Ni3Ag2Cu3Al4 (P3m1)

This crystal was derived from Ni3Ag2Cu3In4 (P3m1; itself made from Cu2In by substitution) by replacing In by Al.

How was it computed?
Structure relaxed by PBEsol in the program VASP. Relaxed separately: the machine-learned potential MACE-MPA-0.

Computing times, on virtual CPUs of a shared server
Method | k-points | One run
PBEsol (VASP) | 8×8×3 | 1.8 min on 2 CPUs
MACE-MPA-0 | n/a | under 1 s on 1 CPU
One run is the wall time to compute the 12-atom cell from scratch, at fixed geometry with those k-points, plus any analysis of its bands, orbitals and charges, which differs between methods.

The density of states is a broadened average over interpolated bands, and can be 20% or more from the value at the Fermi level itself. The properties listed below are for a state with no moment on Ni.

Where are the atoms?
The crystal is trigonal, P3m1 (No. 156), with a = 4.120 Å, c = 10.550 Å. Its sites are Ni 1a (0, 0, 0.5124), 1a (0, 0, 0.7463), 1b (1/3, 2/3, 0.8455); Cu 1a (0, 0, 0.9815), 1b (1/3, 2/3, 0.3699), 1c (2/3, 1/3, 0.6526); Ag 1a (0, 0, 0.2633), 1c (2/3, 1/3, 0.1452); Al 1c (2/3, 1/3, 0.4212), 1b (1/3, 2/3, 0.0701), 1c (2/3, 1/3, 0.8804), 1b (1/3, 2/3, 0.6114).

What is known of its stability?
At 0 K, MACE-MPA-0 finds it unstable, with imaginary vibration in a supercell of 48 atoms (down to 28i cm⁻¹).

What does the calculation predict?
Property | PBEsol | MACE-MPA-0
Formation energy (eV/atom) | −0.246 | −0.236
Volume per atom (Å³) | 12.92 | 13.40
Bulk modulus (GPa) | n/a | 118
Density of states within 0.4 eV of E_F (states/eV per atom) | 0.40 | n/a

It has no band gap in PBEsol.